Relaxed structures: ZrTiO4

Biaxial strain was applied to ZrTiO4 in the (001) plane. Positive strain is tensile. The atoms and the rest of the lattice relaxed, so that the only stress is the imposed one.

ZrTiO4 (I-4m2), -1% biaxial strain in the (001) plane, relaxed in PBEsol (Quantum ESPRESSO):
{"group": "I-4m2", "cell": {"a": 3.847, "c": 10.276}, "sites": [["O", "4e", 0, 0, 0.1921], ["O", "4f", 0, 0.5, 0.5377], ["Ti", "2a", 0, 0, 0], ["Zr", "2d", 0, 0.5, 0.75]]}

ZrTiO4 (I-4m2), -2% biaxial strain in the (001) plane, relaxed in PBEsol (Quantum ESPRESSO):
{"group": "I-4m2", "cell": {"a": 3.808, "c": 10.427}, "sites": [["O", "4e", 0, 0, 0.1903], ["O", "4f", 0, 0.5, 0.5394], ["Ti", "2a", 0, 0, 0], ["Zr", "2d", 0, 0.5, 0.75]]}

ZrTiO4 (I-4m2), -3% biaxial strain in the (001) plane, relaxed in PBEsol (Quantum ESPRESSO):
{"group": "I-4m2", "cell": {"a": 3.769, "c": 10.583}, "sites": [["O", "4e", 0, 0, 0.1885], ["O", "4f", 0, 0.5, 0.5411], ["Ti", "2a", 0, 0, 0], ["Zr", "2d", 0, 0.5, 0.75]]}

ZrTiO4 (I-4m2), -3% biaxial strain in the (001) plane, other dimensions held, relaxed in PBEsol (Quantum ESPRESSO):
{"group": "I-4m2", "cell": {"a": 3.769, "c": 10.134}, "sites": [["O", "4e", 0, 0, 0.1922], ["O", "4f", 0, 0.5, 0.5363], ["Ti", "2a", 0, 0, 0], ["Zr", "2d", 0, 0.5, 0.75]]}
